Crystal record: Zr2Ir2Zn (P4/mbm)

Zr2Ir2Zn was derived from Hf2Co2Zn (P4/mbm) by replacing Co by Ir, then replacing Hf by Zr.

How was it computed?
We optimised the atoms and lattice with plane-wave r2SCAN in VASP, keeping the symmetry. For comparison we relaxed it with PBEsol (Quantum ESPRESSO) and the machine-learned potential MACE-MPA-0.

Computing times, on virtual CPUs of a shared Intel Xeon server
Method | k-points | One run
r2SCAN (VASP) | 5×5×11 | not given
r2SCAN (GPAW) | 5×5×11 | 18 min on 8 CPUs
PBEsol (Quantum ESPRESSO) | 5×5×11 | not given
TM (VASP) | 5×5×11 | not given
MACE-MPA-0 | n/a | under 1 s on 1 CPU
One run is the wall time to compute the 10-atom cell from scratch, at fixed geometry with those k-points, plus any analysis of its bands, orbitals and charges, which differs between methods.

A machine-learned potential finds that this structure, once disturbed, distorts and gains at least 35 meV per atom. The density of states is a broadened average over interpolated bands, and can be 20% or more from the value at the Fermi level itself.

Where are the atoms?
The crystal is tetragonal (P4/mbm). Its primitive cell in extended XYZ format, in Å:
10
Lattice="7.5623 0 0 0 7.5623 0 0 0 3.2008" pbc="T T T"
Ir 2.746 6.527 1.6
Ir 4.817 1.036 1.6
Ir 1.036 2.746 1.6
Ir 6.527 4.817 1.6
Zn 0 0 1.6
Zn 3.781 3.781 1.6
Zr 1.232 5.013 0
Zr 6.33 2.549 0
Zr 2.549 1.232 0
Zr 5.013 6.33 0

What is known of its stability?
At 0 K, MACE-MPA-0 finds it unstable, with imaginary vibration at the zone centre (down to 62i cm⁻¹).

What does the calculation predict?
Property | Method and value
Formation energy (eV/atom) | r2SCAN gives −0.705, PBEsol gives −0.587, MACE-MPA-0 gives −0.611
Volume per atom (Å³) | r2SCAN gives 18.30, PBEsol gives 17.82, MACE-MPA-0 gives 18.30
Density of states at E_F (states/eV per atom) | r2SCAN gives 0.76, PBEsol gives 0.84

It has no band gap in r2SCAN, and the states at the Fermi level are mainly Zr d and Ir d.